Cd4SSe2Te (C2/m)

This crystal was derived from Pb4SSe2Te (C2/m; itself made from Pb2SeTe by substitution) by replacing Pb by Cd.

PBEsol: plane-wave DFT (GPAW), gave the structure
PET-OMAD-S: machine-learned potential, relaxed for itself

Computing times, on virtual CPUs of a shared server
Method | k-points | One run
PBEsol (GPAW) | 9×9×5 | 2.2 min on 8 CPUs
PET-OMAD-S | n/a | under 1 s on 1 CPU
One run is the wall time to compute the 8-atom cell from scratch, at fixed geometry with those k-points, plus any analysis of its bands, orbitals and charges, which differs between methods.

A machine-learned potential finds that this structure, once disturbed, distorts and gains at least 28 meV per atom. The density of states is a broadened average over interpolated bands, and can be 20% or more from the value at the Fermi level itself. The formation energy's elemental references include the S8 molecule.

The crystal is monoclinic (C2/m). Its primitive cell in POSCAR format:
Cd4SSe2Te
1.0
-1.9833 6.6612 0.0381
1.9833 6.6612 0.0381
0 -1.2254 -6.8905
S Se Te Cd
1 2 1 4
Direct
0 0 0.5
0.7514 0.7514 0.7424
0.2486 0.2486 0.2576
0.5 0.5 0
0.6197 0.6197 0.3953
0.3803 0.3803 0.6047
0.1325 0.1325 0.853
0.8675 0.8675 0.147

Method | Formation energy (eV/atom) | Volume per atom (Å³) | Bulk modulus (GPa) | Density of states at E_F (states/eV per atom)
PBEsol | −0.423 | 22.74 | n/a | 0.16
PET-OMAD-S | −0.418 | 22.90 | 60 | n/a

It has no band gap in PBEsol.

At 0 K, PET-OMAD-S finds a vibration that is very soft or unstable.